Relaxed structures: Ti3Co3Pt2Al2

In Ti3Co3Pt2Al2, a fraction x of the Pt atoms was replaced by Ni. Every composition used one cell of 10 atoms with 2 of these sites, and the atoms and the lattice relaxed.

Ti3Co3Pt2Al2 (C2/m), spin-polarized, relaxed in PBEsol (VASP):
{"group": "C2/m", "cell": {"a": 13.146, "b": 4.094, "c": 5.269, "beta": 109.35}, "sites": [["Al", "4i", 0.2007, 0, 0.2767], ["Co", "2a", 0, 0, 0], ["Co", "4i", 0.1929, 0, 0.7957], ["Pt", "4i", 0.1088, 0.5, 0.3859], ["Ti", "2c", 0, 0, 0.5], ["Ti", "4i", 0.1067, 0.5, 0.8931]]}

Ti3Co3NiPtAl2 (Cm), spin-polarized, relaxed in PBEsol (VASP):
{"group": "Cm", "cell": {"a": 12.59, "b": 4.117, "c": 5.177, "beta": 106.68}, "sites": [["Al", "2a", 0.1966, 0, 0.296], ["Al", "2a", 0.2942, 0.5, 0.7031], ["Co", "2a", 0.1908, 0, 0.8079], ["Co", "2a", 0.3067, 0.5, 0.2004], ["Co", "2a", 0.4968, 0.5, 0.9998], ["Ni", "2a", 0.106, 0.5, 0.3887], ["Pt", "2a", 0.3981, 0, 0.6016], ["Ti", "2a", 0.0079, 0, 0.4933], ["Ti", "2a", 0.1088, 0.5, 0.9136], ["Ti", "2a", 0.3942, 0, 0.0956]]}

Ti3Co3Ni2Al2 (C2/m), relaxed in PBEsol (VASP):
{"group": "C2/m", "cell": {"a": 12.321, "b": 4.089, "c": 5.064, "beta": 105.6}, "sites": [["Al", "4i", 0.2006, 0, 0.3084], ["Co", "2a", 0, 0, 0], ["Co", "4i", 0.1931, 0, 0.8074], ["Ni", "4i", 0.1008, 0.5, 0.4062], ["Ti", "2c", 0, 0, 0.5], ["Ti", "4i", 0.1066, 0.5, 0.9125]]}
